Relaxed structures from a DFT study of Ni on B's site in BN (F-43m)

They can include metastable forms and reference structures, such as a clean host or a free molecule. Learned potentials proposed many of the starting structures, and made any amorphous part.

A periodic cell (B63N64Ni, charge +2, atomic moments summing to 0.9 μB), relaxed in r2SCAN:
128
Lattice="-7.2194 0 7.2194 0 7.2194 7.2194 -7.2194 7.2194 0" pbc="T T T"
B -1.849 1.85 0.005
B -3.61 3.609 0.008
B -5.371 5.369 0.006
B -1.838 0.016 1.827
B -3.618 1.81 1.812
B -0.014 1.841 1.829
B -5.409 3.6 1.812
B -1.81 3.619 1.812
B -7.206 5.378 1.829
B -3.601 5.408 1.812
B -5.381 7.202 1.827
N -2.708 2.708 2.708
N -4.511 4.51 2.708
N -6.319 6.317 2.704
N -8.12 8.12 2.704
B -3.61 0.014 3.61
B -5.412 1.807 3.609
B -1.809 1.809 3.612
B -7.207 3.609 3.61
B -3.609 3.609 3.61
B -0.012 3.609 3.61
B -9.023 5.414 3.617
B -5.41 5.409 3.612
B -1.807 5.411 3.609
B -7.219 7.219 3.614
B -3.609 7.205 3.61
B -5.416 9.023 3.617
N -4.512 2.707 4.512
N -6.316 4.513 4.51
N -2.707 4.512 4.512
N -8.121 6.317 4.51
N -4.513 6.315 4.51
N -9.925 8.122 4.51
N -6.317 8.12 4.51
N -8.123 9.924 4.51
B -5.381 0.009 5.39
B -7.213 1.841 5.388
B -3.602 1.809 5.407
B -9.027 3.62 5.417
B -5.41 3.617 5.407
B -1.809 3.601 5.407
B -10.818 5.411 5.417
B -7.218 5.416 5.416
B -3.617 5.409 5.407
B -9.022 7.22 5.416
B -5.417 7.217 5.416
B -1.838 7.21 5.39
B -7.221 9.021 5.416
B -3.62 9.027 5.418
B -5.412 10.818 5.417
B -7.226 12.597 5.388
N -6.317 2.715 6.316
N -8.122 4.514 6.316
N -4.513 4.512 6.314
N -9.925 6.316 6.317
N -6.317 6.317 6.315
N -2.714 6.316 6.316
N -11.725 8.121 6.316
N -8.121 8.12 6.315
N -4.514 8.121 6.316
N -9.926 9.925 6.314
N -6.316 9.923 6.317
N -8.122 11.723 6.316
B -5.382 1.838 7.194
B -7.221 3.622 7.221
B -3.61 3.609 7.196
B -9.022 5.417 7.223
B -5.418 5.418 7.218
B -1.838 5.38 7.194
B -10.817 7.217 7.221
B -7.219 7.219 7.22
B -3.621 7.22 7.221
B -9.021 9.02 7.218
B -5.416 9.021 7.223
B -7.218 10.815 7.221
N -8.124 2.716 8.121
N -9.926 4.513 8.124
N -6.317 4.515 8.122
N -11.724 6.314 8.121
N -8.121 6.317 8.123
N -4.514 6.317 8.122
N -9.924 8.121 8.122
N -6.318 8.12 8.123
N -2.715 8.124 8.121
N -11.716 9.942 8.131
N -8.121 9.923 8.122
N -4.513 9.925 8.124
N -9.942 11.715 8.131
N -6.315 11.721 8.121
N -13.422 8.239 8.227
N -8.236 13.419 8.227
B -5.416 3.622 9.024
B -7.222 5.418 9.025
B -3.622 5.416 9.024
B -9.021 7.217 9.025
B -5.418 7.221 9.025
B -10.816 9.022 9.024
B -7.217 9.02 9.025
B -9.022 10.816 9.024
N -8.122 4.514 9.929
N -9.924 6.316 9.929
N -6.317 6.317 9.929
N -11.717 8.128 9.938
N -8.121 8.121 9.929
N -4.514 8.122 9.929
N -13.53 9.942 9.939
N -9.926 9.926 9.928
N -6.316 9.924 9.929
N -11.732 11.731 9.927
N -8.127 11.715 9.939
N -9.941 13.528 9.939
B -5.415 5.414 10.822
B -7.219 7.219 10.825
B -9.024 9.024 10.822
B -10.829 10.828 10.829
N -8.119 6.319 11.738
N -9.941 8.13 11.72
N -6.32 8.119 11.738
N -11.732 9.926 11.729
N -8.129 9.943 11.719
N -13.529 11.714 11.719
N -9.926 11.731 11.729
N -11.717 13.527 11.72
N -8.25 8.254 13.444
N -13.407 13.403 13.444
N -9.948 9.948 13.535
N -11.71 11.709 13.535
Ni -7.219 7.219 14.426

A periodic cell (B139N140Ni, charge -1, atomic moments summing to 1.8 μB), relaxed in r2SCAN:
280
Lattice="0 -10.829 -7.2194 10.829 7.2194 0 7.2194 0 10.829" pbc="T T T"
N 2.737 -8.095 -6.313
N 1.022 -9.81 -6.194
N 9.809 -4.631 -6.195
B 3.618 -9.021 -5.406
B 1.812 -7.213 -5.41
B 5.416 -7.221 -5.411
B 7.213 -5.419 -5.408
B 9.009 -3.632 -5.403
B 10.851 -1.789 -5.403
N 2.736 -9.924 -4.482
N 0.906 -8.092 -4.486
N 4.519 -8.121 -4.506
N 2.714 -6.313 -4.512
N 6.314 -6.321 -4.507
N 4.518 -4.513 -4.515
N 8.095 -4.515 -4.485
N 6.318 -2.706 -4.515
N 9.927 -2.707 -4.512
B 1.809 -9.016 -3.604
B 3.612 -7.218 -3.609
B 7.218 -7.223 -3.605
B 1.81 -5.416 -3.613
B 5.416 -5.415 -3.609
B 9.018 -5.421 -3.602
B 3.618 -3.614 -3.614
B 7.212 -3.611 -3.603
B 10.827 -3.609 -3.617
B 9.027 -1.807 -3.616
B 10.832 0.012 -3.602
N 2.709 -8.115 -2.703
N 6.318 -8.124 -2.703
N 4.514 -6.318 -2.709
N 8.119 -6.322 -2.7
N 2.716 -4.52 -2.714
N 6.314 -4.512 -2.704
N 9.923 -4.513 -2.705
N 4.524 -2.714 -2.714
N 8.121 -2.706 -2.706
N 11.728 -2.704 -2.709
N 6.319 -0.903 -2.71
N 9.924 -0.899 -2.707
N 8.12 0.902 -2.708
N 11.732 0.912 -2.702
B 3.608 -9.02 -1.806
B 5.415 -7.217 -1.807
B 3.615 -5.417 -1.807
B 7.218 -5.413 -1.807
B 10.827 -5.415 -1.805
B 1.82 -3.623 -1.811
B 5.418 -3.614 -1.806
B 9.024 -3.609 -1.807
B 12.628 -3.607 -1.811
B 3.626 -1.819 -1.812
B 7.221 -1.805 -1.806
B 10.827 -1.802 -1.81
B 5.416 -0.003 -1.805
B 9.023 0.001 -1.806
B 12.633 0.006 -1.805
B 7.22 1.805 -1.805
B 10.83 1.81 -1.803
N 1.077 -1.078 -1.032
N 4.507 -8.114 -0.91
N 8.123 -8.125 -0.9
N 2.706 -6.313 -0.904
N 6.32 -6.31 -0.911
N 9.926 -6.319 -0.901
N 4.525 -4.523 -0.903
N 8.123 -4.512 -0.903
N 11.729 -4.511 -0.903
N 2.756 -2.754 -0.906
N 6.32 -2.709 -0.903
N 9.925 -2.705 -0.903
N 13.524 -2.704 -0.914
N 4.518 -0.908 -0.904
N 8.121 -0.902 -0.901
N 11.726 -0.898 -0.905
N 6.318 0.901 -0.902
N 9.923 0.904 -0.903
N 8.12 2.705 -0.902
N 11.734 2.707 -0.903
N 9.931 4.508 -0.899
B 5.405 -9.013 -0.01
B 3.605 -7.212 -0.004
B 7.217 -7.208 -0.012
B 5.419 -5.416 -0.004
B 9.025 -5.415 0
B 12.633 -5.414 0
B 3.628 -3.627 -0.003
B 7.221 -3.61 0
B 10.828 -3.608 -0.003
B 14.424 -3.603 -0.015
B 1.842 -1.841 -0.024
B 5.416 -1.808 0.001
B 9.024 -1.804 -0.001
B 12.627 -1.799 -0.007
B 3.608 -0.006 0.003
B 7.218 -0.001 0.001
B 10.825 0.004 -0.002
B 5.411 1.8 0.002
B 9.022 1.806 0.001
B 12.633 1.809 0
B 7.209 3.6 0.003
B 10.831 3.613 0.003
B 9.007 5.398 0.027
N 6.309 -8.083 0.867
N 4.505 -6.306 0.897
N 8.123 -6.314 0.9
N 11.73 -6.318 0.902
N 2.707 -4.513 0.903
N 6.319 -4.512 0.902
N 9.927 -4.51 0.901
N 13.532 -4.51 0.899
N 4.519 -2.711 0.905
N 8.123 -2.707 0.902
N 11.729 -2.704 0.899
N 15.301 -2.697 0.865
N 2.717 -0.907 0.903
N 6.318 -0.904 0.905
N 9.925 -0.901 0.902
N 13.523 -0.892 0.894
N 4.514 0.9 0.906
N 8.119 0.901 0.904
N 11.725 0.907 0.901
N 6.31 2.698 0.904
N 9.922 2.705 0.905
N 8.093 4.484 0.907
N 11.732 4.505 0.902
B 7.18 -8.993 1.787
B 5.401 -7.204 1.797
B 9.021 -7.223 1.808
B 7.22 -5.415 1.804
B 10.829 -5.415 1.804
B 5.416 -3.61 1.806
B 9.025 -3.61 1.804
B 12.634 -3.607 1.802
B 16.211 -3.569 1.785
B 3.61 -1.804 1.804
B 7.22 -1.806 1.806
B 10.829 -1.803 1.803
B 14.423 -1.788 1.795
B 1.82 0.021 1.819
B 5.413 -0.002 1.808
B 9.023 0 1.806
B 12.626 0.009 1.801
B 7.215 1.801 1.809
B 10.825 1.808 1.806
B 14.432 1.811 1.803
B 9.017 3.602 1.814
B 12.628 3.613 1.802
B 10.806 5.4 1.819
N 6.139 -9.748 2.57
N 8.118 -8.118 2.709
N 6.314 -6.311 2.704
N 9.93 -6.316 2.706
N 4.51 -4.51 2.707
N 8.124 -4.512 2.706
N 11.732 -4.511 2.704
N 15.336 -4.505 2.709
N 6.32 -2.709 2.709
N 9.927 -2.707 2.706
N 13.532 -2.701 2.702
N 4.517 -0.905 2.712
N 8.122 -0.903 2.708
N 11.728 -0.899 2.705
N 15.292 -0.852 2.701
N 6.317 0.898 2.712
N 9.924 0.902 2.709
N 13.519 0.919 2.706
N 8.117 2.699 2.714
N 11.725 2.709 2.711
N 9.921 4.484 2.736
N 13.534 4.513 2.708
N 11.729 6.319 2.71
B 9.042 -9.009 3.637
B 7.217 -7.222 3.609
B 10.841 -7.211 3.612
B 5.413 -5.413 3.609
B 9.027 -5.417 3.608
B 12.639 -5.411 3.609
B 7.221 -3.612 3.61
B 10.833 -3.61 3.606
B 14.442 -3.604 3.609
B 5.415 -1.806 3.612
B 9.025 -1.806 3.61
B 12.635 -1.802 3.606
B 16.206 -1.766 3.582
B 3.62 0.003 3.621
B 7.219 -0.003 3.614
B 10.828 0.001 3.611
B 14.419 0.022 3.603
B 5.417 1.804 3.616
B 9.022 1.801 3.616
B 12.625 1.813 3.609
B 10.822 3.602 3.621
B 14.436 3.613 3.609
B 12.629 5.418 3.607
N 8.124 -6.317 4.509
N 11.742 -6.311 4.512
N 6.317 -4.511 4.511
N 9.931 -4.513 4.507
N 13.537 -4.511 4.512
N 4.512 -2.708 4.513
N 8.125 -2.71 4.511
N 11.734 -2.707 4.507
N 15.334 -2.703 4.508
N 6.319 -0.905 4.515
N 9.928 -0.904 4.511
N 13.533 -0.897 4.508
N 17.143 -0.892 4.509
N 4.52 0.903 4.522
N 8.122 0.898 4.516
N 11.73 0.903 4.513
N 15.337 0.911 4.512
N 9.925 2.698 4.523
N 13.534 2.71 4.514
N 11.73 4.511 4.517
N 13.537 6.317 4.515
B 7.221 -5.419 5.409
B 10.836 -5.413 5.413
B 5.415 -3.608 5.415
B 9.029 -3.615 5.409
B 12.639 -3.609 5.411
B 7.222 -1.807 5.417
B 10.835 -1.808 5.409
B 14.441 -1.806 5.407
B 5.418 0 5.422
B 9.025 -0.004 5.419
B 12.638 0 5.41
B 16.246 0.001 5.41
B 7.22 1.802 5.42
B 10.827 1.8 5.42
B 14.439 1.808 5.415
B 9.023 3.604 5.42
B 12.633 3.612 5.416
B 14.439 5.415 5.415
N 8.125 -4.522 6.306
N 6.318 -2.709 6.316
N 9.936 -2.715 6.306
N 8.126 -0.908 6.317
N 11.743 -0.904 6.306
N 15.341 -0.901 6.314
N 6.317 0.903 6.32
N 9.928 0.898 6.319
N 13.537 0.904 6.316
N 17.145 0.907 6.318
N 11.731 2.707 6.319
N 15.341 2.711 6.318
N 13.537 4.513 6.319
N 15.34 6.317 6.317
B 7.225 -3.623 7.206
B 9.036 -1.817 7.208
B 12.64 -1.807 7.213
B 7.221 -0.001 7.23
B 10.844 -0.008 7.208
B 14.441 -0.001 7.216
B 9.02 1.796 7.23
B 12.635 1.805 7.221
B 16.243 1.806 7.219
B 10.827 3.606 7.223
B 14.441 3.613 7.223
B 16.249 5.42 7.227
N 8.132 -2.745 8.086
N 6.323 -0.897 8.127
N 9.966 -0.913 8.088
N 8.117 0.895 8.13
N 11.736 0.9 8.12
N 9.925 2.703 8.125
N 13.538 2.708 8.122
N 17.146 2.706 8.12
N 15.343 4.515 8.125
B 7.259 -1.837 9.008
B 9.057 -0.041 9.009
B 10.828 1.798 9.029
B 12.634 3.609 9.025
B 16.248 3.613 9.028
B 14.442 5.421 9.027
N 9.933 0.895 9.93
N 11.735 2.707 9.926
N 13.535 4.512 9.925
Ni 7.215 0.004 10.742

A periodic cell (B139N140Ni, charge +1, atomic moments summing to 1.8 μB), relaxed in r2SCAN:
280
Lattice="0 -10.829 -7.2194 10.829 7.2194 0 7.2194 0 10.829" pbc="T T T"
N 2.722 -8.103 -6.311
N 0.991 -9.797 -6.183
N 9.835 -4.64 -6.179
B 3.618 -9.021 -5.409
B 1.808 -7.205 -5.408
B 5.415 -7.22 -5.415
B 7.212 -5.42 -5.409
B 9.004 -3.609 -5.376
B 10.825 -1.758 -5.367
N 2.721 -9.921 -4.491
N 0.904 -8.091 -4.482
N 4.514 -8.121 -4.51
N 2.711 -6.312 -4.511
N 6.316 -6.319 -4.509
N 4.516 -4.511 -4.514
N 8.107 -4.518 -4.491
N 6.32 -2.706 -4.512
N 9.927 -2.702 -4.5
B 1.807 -9.016 -3.594
B 3.611 -7.218 -3.609
B 7.22 -7.222 -3.607
B 1.805 -5.414 -3.61
B 5.414 -5.413 -3.609
B 9.022 -5.423 -3.592
B 3.613 -3.611 -3.613
B 7.212 -3.605 -3.598
B 10.828 -3.61 -3.596
B 5.418 -1.803 -3.611
B 9.019 -1.798 -3.598
B 10.824 0.017 -3.592
N 2.708 -8.118 -2.701
N 6.317 -8.123 -2.707
N 4.513 -6.317 -2.708
N 8.121 -6.32 -2.701
N 2.711 -4.516 -2.71
N 6.315 -4.51 -2.704
N 9.926 -4.513 -2.702
N 4.516 -2.708 -2.71
N 8.12 -2.704 -2.702
N 11.731 -2.705 -2.703
N 6.316 -0.901 -2.706
N 9.924 -0.898 -2.701
N 8.119 0.903 -2.706
N 11.731 0.911 -2.699
B 3.609 -9.024 -1.804
B 5.415 -7.217 -1.808
B 3.612 -5.416 -1.805
B 7.22 -5.41 -1.803
B 10.83 -5.417 -1.798
B 1.809 -3.625 -1.813
B 5.416 -3.609 -1.802
B 9.024 -3.607 -1.799
B 12.632 -3.612 -1.802
B 3.62 -1.811 -1.81
B 7.218 -1.802 -1.8
B 10.826 -1.802 -1.799
B 5.414 0 -1.805
B 9.021 0.002 -1.8
B 12.632 0.004 -1.799
B 7.216 1.802 -1.805
B 10.826 1.806 -1.801
N 1.002 -1.039 -1.035
N 4.51 -8.118 -0.906
N 8.123 -8.121 -0.904
N 2.707 -6.315 -0.901
N 6.318 -6.31 -0.908
N 9.928 -6.318 -0.9
N 4.515 -4.514 -0.902
N 8.123 -4.509 -0.901
N 11.732 -4.513 -0.9
N 2.724 -2.729 -0.908
N 6.316 -2.705 -0.9
N 9.927 -2.705 -0.9
N 13.533 -2.707 -0.905
N 4.508 -0.903 -0.902
N 8.12 -0.901 -0.899
N 11.73 -0.901 -0.9
N 6.314 0.901 -0.901
N 9.924 0.904 -0.899
N 8.118 2.704 -0.902
N 11.732 2.707 -0.901
N 9.927 4.504 -0.904
B 5.412 -9.016 -0.015
B 3.608 -7.216 0
B 7.223 -7.204 -0.014
B 5.417 -5.411 -0.001
B 9.027 -5.411 0.001
B 12.634 -5.416 0.001
B 3.618 -3.619 0.003
B 7.22 -3.607 0.002
B 10.829 -3.608 0.002
B 14.43 -3.613 -0.01
B 1.827 -1.842 -0.004
B 5.414 -1.805 0.002
B 9.023 -1.803 0.003
B 12.63 -1.804 0
Ni 0.001 -0.002 -0.003
B 3.608 -0.001 0.001
B 7.217 -0.001 0.002
B 10.826 0.001 0.003
B 5.412 1.801 -0.001
B 9.021 1.801 0.002
B 12.633 1.803 0.003
B 7.209 3.596 -0.003
B 10.828 3.6 0.003
B 9.002 5.377 -0.001
N 6.315 -8.092 0.873
N 4.51 -6.31 0.901
N 8.124 -6.312 0.9
N 11.732 -6.317 0.903
N 2.707 -4.513 0.905
N 6.317 -4.509 0.903
N 9.928 -4.51 0.903
N 13.538 -4.513 0.903
N 4.51 -2.707 0.904
N 8.121 -2.706 0.904
N 11.733 -2.707 0.903
N 15.326 -2.701 0.883
N 2.697 -0.901 0.901
N 6.314 -0.902 0.904
N 9.926 -0.902 0.904
N 13.533 -0.899 0.901
N 4.507 0.901 0.904
N 8.12 0.901 0.904
N 11.73 0.903 0.904
N 6.312 2.701 0.904
N 9.925 2.704 0.906
N 8.107 4.492 0.91
N 11.729 4.504 0.907
B 7.219 -8.977 1.759
B 5.41 -7.202 1.797
B 9.029 -7.21 1.799
B 7.221 -5.409 1.803
B 10.832 -5.411 1.803
B 5.415 -3.608 1.807
B 9.025 -3.608 1.805
B 12.635 -3.609 1.804
B 16.223 -3.608 1.769
B 3.609 -1.808 1.809
B 7.219 -1.805 1.806
B 10.829 -1.805 1.806
B 14.43 -1.798 1.8
B 1.824 -0.003 1.842
B 5.414 -0.003 1.807
B 9.023 -0.002 1.807
B 12.631 0.002 1.806
B 7.217 1.799 1.807
B 10.828 1.801 1.809
B 14.437 1.808 1.807
B 9.021 3.593 1.815
B 12.636 3.602 1.812
B 10.83 5.368 1.854
N 6.222 -9.79 2.579
N 8.121 -8.113 2.704
N 6.316 -6.313 2.706
N 9.93 -6.314 2.706
N 4.51 -4.51 2.708
N 8.122 -4.511 2.707
N 11.735 -4.511 2.706
N 15.352 -4.51 2.71
N 6.316 -2.707 2.708
N 9.927 -2.707 2.707
N 13.541 -2.706 2.706
N 4.51 -0.904 2.709
N 8.12 -0.903 2.708
N 11.732 -0.902 2.708
N 15.324 -0.88 2.703
N 6.315 0.9 2.709
N 9.926 0.9 2.71
N 13.532 0.907 2.709
N 8.119 2.7 2.712
N 11.731 2.704 2.712
N 9.925 4.481 2.739
N 13.534 4.511 2.71
N 11.731 6.313 2.719
B 9.046 -8.988 3.606
B 7.219 -7.208 3.609
B 10.84 -7.207 3.605
B 5.412 -5.41 3.61
B 9.026 -5.411 3.607
B 12.638 -5.412 3.607
B 7.219 -3.609 3.608
B 10.831 -3.609 3.607
B 14.441 -3.608 3.61
B 5.414 -1.807 3.611
B 9.024 -1.806 3.608
B 12.635 -1.804 3.608
B 16.222 -1.766 3.606
B 3.618 -0.005 3.622
B 7.219 -0.003 3.61
B 10.83 -0.001 3.611
B 14.43 0.013 3.611
B 5.417 1.803 3.611
B 9.024 1.798 3.614
B 12.633 1.805 3.614
B 10.832 3.592 3.629
B 14.439 3.609 3.613
B 12.637 5.408 3.622
N 8.123 -6.316 4.512
N 11.737 -6.313 4.512
N 6.315 -4.513 4.511
N 9.929 -4.512 4.509
N 13.542 -4.512 4.512
N 4.51 -2.708 4.513
N 8.122 -2.709 4.51
N 11.735 -2.707 4.51
N 15.351 -2.709 4.51
N 6.316 -0.905 4.513
N 9.928 -0.904 4.511
N 13.539 -0.901 4.511
N 17.146 -0.892 4.516
N 4.515 0.902 4.517
N 8.121 0.899 4.514
N 11.733 0.901 4.514
N 15.339 0.907 4.514
N 9.927 2.698 4.522
N 13.536 2.708 4.516
N 11.733 4.508 4.52
N 13.537 6.315 4.517
B 7.217 -5.414 5.411
B 10.832 -5.411 5.412
B 5.412 -3.611 5.412
B 9.025 -3.612 5.408
B 12.636 -3.608 5.413
B 7.219 -1.809 5.411
B 10.833 -1.806 5.409
B 14.439 -1.801 5.417
B 5.416 -0.003 5.415
B 9.026 -0.003 5.412
B 12.637 0.001 5.414
B 16.238 0.01 5.42
B 7.221 1.804 5.413
B 10.832 1.8 5.419
B 14.438 1.808 5.417
B 9.027 3.606 5.418
B 12.635 3.607 5.42
B 14.439 5.411 5.416
N 8.121 -4.52 6.309
N 6.315 -2.712 6.313
N 9.931 -2.712 6.31
N 8.123 -0.906 6.314
N 11.737 -0.903 6.313
N 15.342 -0.9 6.319
N 6.317 0.903 6.316
N 9.928 0.9 6.317
N 13.537 0.903 6.318
N 17.143 0.907 6.32
N 11.733 2.705 6.32
N 15.34 2.708 6.318
N 13.537 4.511 6.32
N 15.34 6.315 6.316
B 7.217 -3.626 7.203
B 9.029 -1.815 7.202
B 7.221 -0.002 7.21
B 10.839 0 7.209
B 14.437 0.002 7.221
B 9.029 1.807 7.213
B 12.635 1.805 7.221
B 16.239 1.805 7.221
B 10.832 3.61 7.22
B 14.438 3.608 7.22
B 16.24 5.408 7.211
N 8.124 -2.738 8.091
N 6.319 -0.906 8.114
N 9.944 -0.91 8.1
N 8.12 0.903 8.114
N 11.731 0.902 8.122
N 9.927 2.707 8.122
N 13.536 2.707 8.123
N 17.143 2.704 8.12
N 15.342 4.511 8.122
B 7.222 -1.854 8.977
B 9.047 -0.007 8.988
B 10.831 1.807 9.021
B 12.634 3.609 9.022
B 16.238 3.6 9.02
B 14.439 5.411 9.021
N 9.917 0.9 9.93
N 11.73 2.707 9.926
N 13.538 4.511 9.926

A periodic cell (B139N140Ni, charge -2, atomic moments summing to 0.9 μB), relaxed in r2SCAN:
280
Lattice="0 -10.829 -7.2194 10.829 7.2194 0 7.2194 0 10.829" pbc="T T T"
N 2.742 -8.091 -6.309
N 1.036 -9.784 -6.157
N 9.794 -4.652 -6.16
B 3.615 -9.021 -5.402
B 1.812 -7.214 -5.406
B 5.416 -7.221 -5.408
B 7.216 -5.419 -5.404
B 9.023 -3.637 -5.407
B 10.856 -1.796 -5.405
N 2.743 -9.921 -4.472
N 0.907 -8.08 -4.473
N 4.52 -8.119 -4.502
N 2.717 -6.31 -4.51
N 6.312 -6.322 -4.504
N 4.519 -4.512 -4.515
N 8.087 -4.516 -4.475
N 6.32 -2.707 -4.515
N 9.927 -2.707 -4.502
B 1.81 -9.013 -3.603
B 3.613 -7.216 -3.607
B 7.217 -7.223 -3.602
B 1.812 -5.414 -3.611
B 5.416 -5.415 -3.606
B 9.016 -5.423 -3.601
B 3.618 -3.613 -3.614
B 7.211 -3.614 -3.601
B 10.826 -3.608 -3.616
B 9.03 -1.81 -3.615
B 10.834 0.015 -3.598
N 2.71 -8.112 -2.699
N 6.318 -8.123 -2.701
N 4.514 -6.316 -2.707
N 8.117 -6.324 -2.696
N 2.717 -4.518 -2.713
N 6.311 -4.511 -2.7
N 9.922 -4.514 -2.701
N 4.524 -2.713 -2.715
N 8.119 -2.706 -2.702
N 11.728 -2.702 -2.706
N 6.319 -0.903 -2.71
N 9.924 -0.897 -2.703
N 8.12 0.902 -2.708
N 11.732 0.917 -2.697
B 3.608 -9.018 -1.804
B 5.414 -7.215 -1.805
B 3.614 -5.414 -1.806
B 7.217 -5.413 -1.806
B 10.826 -5.415 -1.804
B 1.816 -3.615 -1.812
B 5.415 -3.613 -1.804
B 9.023 -3.61 -1.806
B 12.628 -3.606 -1.811
B 3.618 -1.816 -1.813
B 7.22 -1.805 -1.806
B 10.828 -1.801 -1.809
B 5.413 -0.004 -1.804
B 9.023 0.001 -1.805
B 12.633 0.009 -1.803
B 7.22 1.805 -1.803
B 10.831 1.815 -1.8
N 1.053 -1.063 -1.065
N 4.506 -8.112 -0.909
N 8.123 -8.124 -0.901
N 2.705 -6.31 -0.902
N 6.318 -6.307 -0.911
N 9.926 -6.321 -0.899
N 4.521 -4.52 -0.902
N 8.121 -4.512 -0.9
N 11.729 -4.512 -0.901
N 2.748 -2.745 -0.908
N 6.318 -2.708 -0.901
N 9.925 -2.704 -0.901
N 13.523 -2.703 -0.913
N 4.516 -0.907 -0.904
N 8.12 -0.901 -0.9
N 11.726 -0.896 -0.903
N 6.317 0.9 -0.901
N 9.922 0.905 -0.901
N 8.119 2.704 -0.901
N 11.732 2.71 -0.902
N 9.929 4.508 -0.899
B 5.407 -9.013 -0.006
B 3.606 -7.211 -0.003
B 7.214 -7.209 -0.011
B 5.415 -5.414 -0.003
B 9.024 -5.417 0.002
B 12.634 -5.414 0.002
B 3.619 -3.619 -0.006
B 7.219 -3.61 0
B 10.828 -3.608 -0.002
B 14.426 -3.602 -0.013
B 1.804 -1.808 -0.032
B 5.412 -1.806 0
B 9.023 -1.804 0
B 12.629 -1.798 -0.006
B 3.598 -0.004 0.002
B 7.216 -0.001 0.002
B 10.825 0.006 -0.001
B 5.408 1.799 0.005
B 9.022 1.808 0.004
B 12.631 1.814 -0.001
B 7.21 3.6 0.007
B 10.829 3.621 0.003
B 9.019 5.406 0.038
N 6.311 -8.079 0.861
N 4.505 -6.305 0.897
N 8.123 -6.313 0.901
N 11.73 -6.319 0.903
N 2.705 -4.51 0.903
N 6.318 -4.511 0.902
N 9.928 -4.51 0.902
N 13.532 -4.511 0.9
N 4.516 -2.709 0.904
N 8.122 -2.707 0.903
N 11.729 -2.704 0.899
N 15.3 -2.699 0.862
N 2.711 -0.901 0.901
N 6.317 -0.904 0.906
N 9.925 -0.901 0.903
N 13.524 -0.892 0.894
N 4.512 0.9 0.907
N 8.118 0.9 0.906
N 11.725 0.907 0.902
N 6.308 2.696 0.906
N 9.92 2.706 0.907
N 8.089 4.479 0.912
N 11.727 4.507 0.902
B 7.184 -9.014 1.789
B 5.405 -7.21 1.795
B 9.018 -7.228 1.812
B 7.218 -5.417 1.805
B 10.83 -5.417 1.805
B 5.412 -3.609 1.804
B 9.025 -3.611 1.805
B 12.637 -3.607 1.803
B 16.237 -3.572 1.788
B 3.601 -1.798 1.799
B 7.218 -1.806 1.806
B 10.83 -1.804 1.803
B 14.432 -1.792 1.794
B 1.806 0.028 1.815
B 5.409 -0.001 1.809
B 9.023 0.001 1.807
B 12.629 0.009 1.801
B 7.214 1.801 1.811
B 10.824 1.811 1.806
B 14.431 1.812 1.801
B 9.017 3.603 1.818
B 12.623 3.619 1.798
B 10.801 5.409 1.816
N 6.165 -9.767 2.543
N 8.12 -8.119 2.709
N 6.314 -6.312 2.703
N 9.931 -6.316 2.707
N 4.508 -4.509 2.706
N 8.124 -4.512 2.706
N 11.734 -4.512 2.704
N 15.341 -4.507 2.71
N 6.319 -2.709 2.708
N 9.928 -2.707 2.706
N 13.535 -2.703 2.701
N 4.514 -0.904 2.712
N 8.122 -0.904 2.709
N 11.73 -0.899 2.704
N 15.302 -0.86 2.698
N 6.316 0.898 2.713
N 9.924 0.901 2.71
N 13.522 0.917 2.705
N 8.115 2.696 2.717
N 11.725 2.708 2.711
N 9.919 4.474 2.749
N 13.531 4.515 2.707
N 11.728 6.319 2.72
B 9.031 -9.017 3.649
B 7.218 -7.229 3.607
B 10.841 -7.212 3.617
B 5.413 -5.415 3.606
B 9.027 -5.42 3.609
B 12.643 -5.411 3.611
B 7.22 -3.613 3.609
B 10.835 -3.611 3.606
B 14.452 -3.606 3.608
B 5.412 -1.806 3.61
B 9.025 -1.807 3.61
B 12.64 -1.804 3.604
B 16.245 -1.799 3.575
B 3.619 0.006 3.624
B 7.218 -0.003 3.615
B 10.83 0 3.61
B 14.428 0.014 3.599
B 5.416 1.804 3.619
B 9.021 1.8 3.618
B 12.626 1.812 3.607
B 10.82 3.599 3.624
B 14.432 3.614 3.606
B 12.625 5.422 3.608
N 8.126 -6.317 4.509
N 11.744 -6.309 4.513
N 6.317 -4.512 4.509
N 9.933 -4.514 4.507
N 13.54 -4.512 4.513
N 4.51 -2.708 4.511
N 8.125 -2.712 4.509
N 11.736 -2.708 4.506
N 15.339 -2.708 4.506
N 6.318 -0.906 4.514
N 9.93 -0.906 4.51
N 13.537 -0.899 4.505
N 17.148 -0.893 4.508
N 4.521 0.904 4.526
N 8.121 0.896 4.516
N 11.731 0.902 4.512
N 15.338 0.909 4.51
N 9.925 2.693 4.526
N 13.534 2.709 4.513
N 11.729 4.51 4.52
N 13.537 6.317 4.518
B 7.223 -5.422 5.408
B 10.838 -5.414 5.414
B 5.415 -3.609 5.414
B 9.03 -3.617 5.409
B 12.643 -3.61 5.411
B 7.222 -1.808 5.417
B 10.838 -1.809 5.409
B 14.45 -1.811 5.402
B 5.418 0.001 5.423
B 9.025 -0.006 5.42
B 12.641 -0.003 5.407
B 16.251 -0.004 5.405
B 7.219 1.802 5.422
B 10.827 1.797 5.422
B 14.44 1.806 5.413
B 9.021 3.602 5.421
B 12.632 3.611 5.416
B 14.438 5.416 5.415
N 8.125 -4.525 6.303
N 6.318 -2.711 6.311
N 9.937 -2.716 6.304
N 8.126 -0.91 6.314
N 11.746 -0.905 6.303
N 15.344 -0.903 6.313
N 6.317 0.904 6.318
N 9.931 0.895 6.317
N 13.537 0.903 6.316
N 17.145 0.908 6.318
N 11.732 2.705 6.32
N 15.34 2.71 6.317
N 13.536 4.512 6.32
N 15.338 6.316 6.314
B 7.226 -3.624 7.205
B 9.036 -1.818 7.211
B 12.641 -1.809 7.212
B 7.222 -0.002 7.229
B 10.844 -0.011 7.209
B 14.443 -0.003 7.214
B 9.018 1.793 7.228
B 12.634 1.803 7.222
B 16.244 1.806 7.219
B 10.825 3.603 7.225
B 14.443 3.614 7.224
B 16.251 5.421 7.224
N 8.13 -2.751 8.079
N 6.32 -0.902 8.112
N 9.968 -0.913 8.083
N 8.121 0.897 8.115
N 11.736 0.899 8.121
N 9.925 2.701 8.126
N 13.538 2.707 8.123
N 17.145 2.705 8.12
N 15.344 4.515 8.125
B 7.255 -1.816 9.008
B 9.032 -0.04 9.01
B 10.822 1.794 9.033
B 12.635 3.608 9.027
B 16.251 3.617 9.032
B 14.448 5.423 9.032
N 9.928 0.896 9.931
N 11.734 2.706 9.928
N 13.536 4.511 9.927
Ni 7.218 0.001 10.82
